Ba6NiMn (P-31c)

This crystal was built from Ba6NiCu (P-31c) by replacing Cu by Mn.

Structure relaxed by r2SCAN in our DFT code. Also run on that structure: PBEsol+SOC (VASP). Relaxed separately: PBEsol (our DFT code).

Computing times, on virtual CPUs of a shared AMD EPYC server
Method | k-points | One run
r2SCAN (our DFT code) | 5×5×2 | 2.4 min on 6 CPUs
PBEsol (our DFT code) | 5×5×2 | 2 min on 2 CPUs
PBEsol+SOC (VASP) | 5×5×2 | not given
r2SCAN (our DFT code, second run) | 5×5×2 | 2 min on 2 CPUs
One run is the wall time to compute the 16-atom cell from scratch, at fixed geometry with those k-points, plus any analysis of its bands, orbitals and charges, which differs between methods.

r2SCAN tends to overstate a metal's moments. The formation energy's elemental references include antiferromagnetic fcc Mn. The density of states is a broadened average over interpolated bands, and can be 20% or more from the value at the Fermi level itself. Bulk Ba6NiMn was computed with parallel spins. At its relaxed geometry under PBEsol, one antiparallel start ends about 20 meV per magnetic atom lower, so the moment, gap and stability given are not the ground state's.

{"space_group": "P-31c (No. 163)", "abc_angstrom": [7.971, 7.971, 14.914], "angles": [90, 90, 120], "sites": [["Ni", "2b", 0, 0, 0], ["Mn", "2c", 0.3333, 0.6667, 0.25], ["Ba", "12i", 0.3221, 0.0159, 0.1223]]}

Formation energy (eV/atom): r2SCAN gives 0.160, PBEsol gives 0.257
Spin moment per atom (μB): r2SCAN gives 0.36, PBEsol gives 0.35, PBEsol+SOC gives 0.41
Volume per atom (Å³): r2SCAN gives 51.29, PBEsol gives 45.64
Bulk modulus (GPa): r2SCAN gives 11, PBEsol gives 11
Density of states within 0.4 eV of E_F (states/eV per atom): r2SCAN gives 1.01, PBEsol gives 1.18, PBEsol+SOC gives 1.29
Shear modulus (GPa): r2SCAN gives 6, PBEsol gives 7

It has no band gap in r2SCAN, and the states at the Fermi level are mainly Ba d and Ba s.

At 0 K, PBEsol finds no imaginary vibration at the zone centre. In r2SCAN it is unstable against its elements.